Relaxed structures: Pt3Pd3Ge2Si

One point defect at a time was put into Pt3Pd3Ge2Si: Ge vacancy (3-fold site); Si-on-Ge antisite (3-fold site); Pt vacancy. The perfect cell has 27 atoms. Its lattice was held, and the atoms relaxed.

Pt3Pd3Ge2Si (P3), relaxed in PBEsol:
{"group": "P3", "cell": {"a": 6.511, "c": 3.632}, "sites": [["Ge", "1a", 0, 0, 0.4994], ["Ge", "1b", "1/3", "2/3", 0.0029], ["Pd", "3d", 0.4062, 0.3892, 0.4997], ["Pt", "3d", 0.2727, 0.0043, 0.9993], ["Si", "1c", "2/3", "1/3", 0.0007]]}

A neutral Ge vacancy (3-fold site) in Pt3Pd3Ge2Si (P3), 27-atom cell, relaxed in PBEsol:
{"group": "R3", "cell": {"a": 11.278, "c": 10.895}, "sites": [["Ge", "3a", 0, 0, 0.0128], ["Ge", "3a", 0, 0, 0.6605], ["Ge", "9b", 0.0007, 0.6604, 0.8329], ["Pd", "9b", 0.0632, 0.2034, 0.5011], ["Pd", "9b", 0.0639, 0.2184, 0.1646], ["Pd", "9b", 0.0717, 0.2139, 0.8336], ["Pt", "9b", 0.1798, 0.7608, 0.3386], ["Pt", "9b", 0.1807, 0.7594, 0.6623], ["Pt", "9b", 0.1839, 0.7475, 0.998], ["Si", "9b", 0.0079, 0.3372, 0]]}

A neutral Si-on-Ge antisite (3-fold site) in Pt3Pd3Ge2Si (P3), 27-atom cell, relaxed in PBEsol:
{"group": "R3", "cell": {"a": 11.278, "c": 10.895}, "sites": [["Ge", "3a", 0, 0, 0.6723], ["Ge", "3a", 0, 0, 0.999], ["Ge", "9b", 0.0003, 0.6644, 0.8328], ["Pd", "9b", 0.0682, 0.2008, 0.5001], ["Pd", "9b", 0.0686, 0.2078, 0.1647], ["Pd", "9b", 0.0703, 0.2136, 0.8342], ["Pt", "9b", 0.1799, 0.7591, 0.664], ["Pt", "9b", 0.1814, 0.7614, 0.3353], ["Pt", "9b", 0.1845, 0.7559, 0.9989], ["Si", "3a", 0, 0, 0.3375], ["Si", "9b", 0.0013, 0.3336, 0.0005]]}

A neutral Pt vacancy in Pt3Pd3Ge2Si (P3), 27-atom cell, relaxed in PBEsol:
26
Lattice="-3.2557 5.6391 3.6316 -3.2557 -5.6391 3.6316 6.5114 0 3.6316" pbc="T T T"
Ge -0.004 -0.033 1.855
Pt 1.825 -0.021 3.63
Si -0.028 -3.752 3.657
Pt -0.914 -1.518 3.695
Pt -0.876 1.545 3.691
Si -3.228 1.895 3.652
Pd 1.275 -2.372 5.267
Pd -1.906 -3.484 5.459
Ge 0.035 0.054 5.491
Pd 3.94 0.12 5.478
Pd 1.355 2.219 5.457
Pd -2.536 0.281 5.587
Pd -2.033 3.252 5.648
Pt 2.352 -4.157 7.226
Si 0.021 -3.782 7.231
Ge -3.231 -1.854 7.202
Ge 3.214 -1.891 7.242
Pt -0.824 -1.535 7.203
Pt -4.799 -0.008 7.247
Pt 1.775 0.062 7.293
Ge -0.028 3.575 7.251
Pt 2.395 4.096 7.28
Pd -2.545 0.238 8.921
Ge -0.041 0.006 9.009
Pd 1.201 -2.317 9.065
Pd 1.249 2.229 9.055
